Relaxed structures: CrAu12Ag3

In CrAu12Ag3, one Ag atom in 6 (site 2 of 2) was replaced by Cu or Cd. All runs used one cell of 32 atoms, in which the atoms and the lattice relaxed.

Cu substituting for Ag (site 2 of 2) in CrAu12Ag3 (P4/mmm), 1 in 6, spin-polarized, relaxed in PBEsol:
{"group": "I4mm", "cell": {"a": 5.804, "c": 31.601}, "sites": [["Ag", "2a", 0, 0, 0.25], ["Ag", "2a", 0, 0, 0.3752], ["Ag", "2a", 0, 0, 0.6245], ["Ag", "2a", 0, 0, 0.7481], ["Ag", "2a", 0, 0, 0.8758], ["Au", "4b", 0, 0.5, 0.001], ["Au", "4b", 0, 0.5, 0.1242], ["Au", "4b", 0, 0.5, 0.249], ["Au", "4b", 0, 0.5, 0.3758], ["Au", "8c", 0.2457, 0.2457, 0.1856], ["Au", "8c", 0.246, 0.246, 0.0625], ["Au", "8c", 0.249, 0.249, 0.8123], ["Au", "8c", 0.2492, 0.2492, 0.4395], ["Cr", "2a", 0, 0, 0.0002], ["Cr", "2a", 0, 0, 0.5016], ["Cu", "2a", 0, 0, 0.125]]}

Cu substituting for Ag (site 2 of 2) in CrAu12Ag3 (P4/mmm), 1 in 6, spin-polarized, relaxed in r2SCAN:
{"group": "I4mm", "cell": {"a": 5.861, "c": 32.045}, "sites": [["Ag", "2a", 0, 0, 0.25], ["Ag", "2a", 0, 0, 0.375], ["Ag", "2a", 0, 0, 0.6247], ["Ag", "2a", 0, 0, 0.7479], ["Ag", "2a", 0, 0, 0.8757], ["Au", "4b", 0, 0.5, 0.0011], ["Au", "4b", 0, 0.5, 0.1244], ["Au", "4b", 0, 0.5, 0.2489], ["Au", "4b", 0, 0.5, 0.3756], ["Au", "8c", 0.2452, 0.2452, 0.1855], ["Au", "8c", 0.2455, 0.2455, 0.0629], ["Au", "8c", 0.2489, 0.2489, 0.8122], ["Au", "8c", 0.2492, 0.2492, 0.4393], ["Cr", "2a", 0, 0, 0.0002], ["Cr", "2a", 0, 0, 0.5018], ["Cu", "2a", 0, 0, 0.1252]]}

Cd substituting for Ag (site 2 of 2) in CrAu12Ag3 (P4/mmm), 1 in 6, spin-polarized, relaxed in PBEsol:
{"group": "I4mm", "cell": {"a": 5.801, "c": 32.046}, "sites": [["Ag", "2a", 0, 0, 0.2504], ["Ag", "2a", 0, 0, 0.3755], ["Ag", "2a", 0, 0, 0.6245], ["Ag", "2a", 0, 0, 0.7507], ["Ag", "2a", 0, 0, 0.8754], ["Au", "4b", 0, 0.5, 0.1242], ["Au", "4b", 0, 0.5, 0.2506], ["Au", "4b", 0, 0.5, 0.3758], ["Au", "4b", 0, 0.5, 0.4995], ["Au", "8c", 0.2493, 0.2493, 0.5604], ["Au", "8c", 0.2494, 0.2494, 0.6878], ["Au", "8c", 0.2498, 0.2498, 0.3131], ["Au", "8c", 0.25, 0.25, 0.9387], ["Cd", "2a", 0, 0, 0.1246], ["Cr", "2a", 0, 0, 0.4992], ["Cr", "2a", 0, 0, 0.9995]]}

Cd substituting for Ag (site 2 of 2) in CrAu12Ag3 (P4/mmm), 1 in 6, spin-polarized, relaxed in r2SCAN:
{"group": "I4mm", "cell": {"a": 5.866, "c": 32.41}, "sites": [["Ag", "2a", 0, 0, 0.2505], ["Ag", "2a", 0, 0, 0.3753], ["Ag", "2a", 0, 0, 0.6246], ["Ag", "2a", 0, 0, 0.7506], ["Ag", "2a", 0, 0, 0.8753], ["Au", "4b", 0, 0.5, 0.1244], ["Au", "4b", 0, 0.5, 0.2505], ["Au", "4b", 0, 0.5, 0.3756], ["Au", "4b", 0, 0.5, 0.4996], ["Au", "8c", 0.2495, 0.2495, 0.5607], ["Au", "8c", 0.2496, 0.2496, 0.6878], ["Au", "8c", 0.2498, 0.2498, 0.313], ["Au", "8c", 0.25, 0.25, 0.4385], ["Cd", "2a", 0, 0, 0.1248], ["Cr", "2a", 0, 0, 0.4993], ["Cr", "2a", 0, 0, 0.9995]]}
